Relaxed structures: W2MoSi6

One point defect at a time was put into W2MoSi6: W-on-Mo antisite; Si-on-W antisite. The perfect cell has 36 atoms. Its lattice was held, and the atoms relaxed.

A neutral W-on-Mo antisite in W2MoSi6 (C222), 36-atom cell, relaxed in r2SCAN (VASP):
{"group": "F222", "cell": {"a": 9.165, "b": 13.199, "c": 15.882}, "sites": [["Mo", "4a", 0, 0, 0], ["Mo", "8i", 0.25, 0.0002, 0.25], ["Si", "8g", 0, 0, 0.1685], ["Si", "8g", 0, 0, 0.3314], ["Si", "16k", 0.1229, 0.1664, 0.2908], ["Si", "16k", 0.1234, 0.1665, 0.7909], ["Si", "16k", 0.1268, 0.1664, 0.959], ["Si", "16k", 0.1276, 0.1665, 0.4591], ["Si", "16k", 0.2499, 0.0002, 0.0816], ["W", "4b", 0, 0, 0.5], ["W", "16k", 0.1247, 0.1667, 0.125], ["W", "16k", 0.1252, 0.1665, 0.6251]]}

A neutral Si-on-W antisite in W2MoSi6 (C222), 36-atom cell, relaxed in r2SCAN (VASP):
36
Lattice="-4.5824 0 -6.5996 4.5824 0 -6.5996 4.5824 -7.941 0" pbc="T T T"
Si 3.472 -7.287 -11.001
Si 3.375 -4.606 -10.987
Si 1.148 -3.316 -10.996
Si 1.11 -0.637 -10.992
Si 5.734 -7.237 -8.889
W 3.427 -5.94 -8.793
Si 1.165 -4.595 -8.793
Si 3.413 -3.315 -8.785
W 1.137 -1.987 -8.777
Si -1.126 -0.647 -8.776
Mo 2.298 -7.915 -6.564
Si -0.015 -6.639 -6.58
Si 4.603 -6.644 -6.603
Si 2.306 -5.272 -6.58
Si 6.853 -5.267 -6.603
Mo -0.007 -3.996 -6.564
Mo 4.596 -3.968 -6.618
Si -2.296 -2.707 -6.588
Si 2.287 -2.681 -6.596
Si 0.005 -1.263 -6.588
Si 4.587 -1.29 -6.596
Mo 2.278 -0.002 -6.618
Si 1.146 -5.956 -4.529
Si 3.499 -7.306 -4.387
W 5.728 -5.956 -4.371
Si 3.402 -4.625 -4.402
Si 1.181 -3.333 -4.392
W -1.146 -1.985 -4.406
W 3.437 -1.985 -4.402
Si 1.143 -0.654 -4.396
Si 1.139 -4.674 -2.289
Si 5.708 -7.317 -2.194
W 3.447 -5.972 -2.193
Si 3.417 -3.323 -2.176
W 1.155 -1.984 -2.178
Si -1.122 -0.656 -2.185

A neutral Si-on-W antisite in W2MoSi6 (C222), 36-atom cell, relaxed in PBEsol (VASP):
36
Lattice="-4.5757 0 -6.5933 4.5757 0 -6.5933 4.5757 -7.9334 0" pbc="T T T"
Si 3.461 -7.285 -10.996
Si 3.376 -4.603 -10.987
Si 1.144 -3.315 -10.991
Si 1.111 -0.641 -10.988
Si 5.72 -7.252 -8.848
W 3.423 -5.935 -8.792
Si 1.166 -4.597 -8.785
Si 3.407 -3.312 -8.781
W 1.138 -1.986 -8.774
Si -1.126 -0.651 -8.774
Mo 2.3 -7.918 -6.573
Si 0.004 -6.612 -6.557
Si 4.591 -6.634 -6.601
Si 2.284 -5.288 -6.557
Si 6.848 -5.266 -6.601
Mo -0.012 -3.982 -6.573
Mo 4.588 -3.966 -6.618
Si -2.296 -2.699 -6.585
Si 2.285 -2.683 -6.595
Si 0.008 -1.268 -6.585
Si 4.578 -1.284 -6.595
Mo 2.276 0 -6.618
Si 3.487 -7.297 -4.393
Si 1.144 -5.95 -4.434
W 5.72 -5.95 -4.378
Si 3.402 -4.615 -4.402
Si 1.177 -3.326 -4.395
W -1.144 -1.983 -4.404
W 3.432 -1.983 -4.404
Si 1.144 -0.652 -4.397
Si 1.143 -4.648 -2.255
Si 5.698 -7.303 -2.192
W 3.44 -5.965 -2.198
Si 3.414 -3.315 -2.181
W 1.15 -1.981 -2.181
Si -1.119 -0.654 -2.188
